Relaxed structures: KBiZr2O6

In KBiZr2O6, every Zr atom was replaced by Ti, Nb or Sn. Each began in the structure of KBiZr2O6, and the atoms and the lattice relaxed within its symmetry.

KBiZr2O6 (Fm-3m), unstable to distortion according to a learned potential, relaxed in r2SCAN:
{"group": "Fm-3m", "cell": {"a": 8.27}, "sites": [["Bi", "4b", 0, 0, 0.5], ["K", "4a", 0, 0, 0], ["O", "24d", 0, 0.25, 0.25], ["Zr", "8c", 0.25, 0.25, 0.25]]}

KBiNb2O6 (Fm-3m), unstable to distortion according to a learned potential, relaxed in PBE:
{"group": "Fm-3m", "cell": {"a": 8.11}, "sites": [["Bi", "4b", 0, 0, 0.5], ["K", "4a", 0, 0, 0], ["Nb", "8c", 0.25, 0.25, 0.25], ["O", "24d", 0, 0.25, 0.25]]}

KBiSn2O6 (Fm-3m), unstable to distortion according to a learned potential, relaxed in PBE:
{"group": "Fm-3m", "cell": {"a": 8.186}, "sites": [["Bi", "4b", 0, 0, 0.5], ["K", "4a", 0, 0, 0], ["O", "24d", 0, 0.25, 0.25], ["Sn", "8c", 0.25, 0.25, 0.25]]}

KBiTi2O6 (Fm-3m), held on the lattice of KBiZr2O6, relaxed in r2SCAN:
{"group": "Fm-3m", "cell": {"a": 8.271}, "sites": [["Bi", "4b", 0, 0, 0.5], ["K", "4a", 0, 0, 0], ["O", "24d", 0, 0.25, 0.25], ["Ti", "8c", 0.25, 0.25, 0.25]]}

KBiTi2O6 (Fm-3m), held on the lattice of KBiZr2O6, relaxed in PBE:
{"group": "Fm-3m", "cell": {"a": 8.327}, "sites": [["Bi", "4b", 0, 0, 0.5], ["K", "4a", 0, 0, 0], ["O", "24d", 0, 0.25, 0.25], ["Ti", "8c", 0.25, 0.25, 0.25]]}
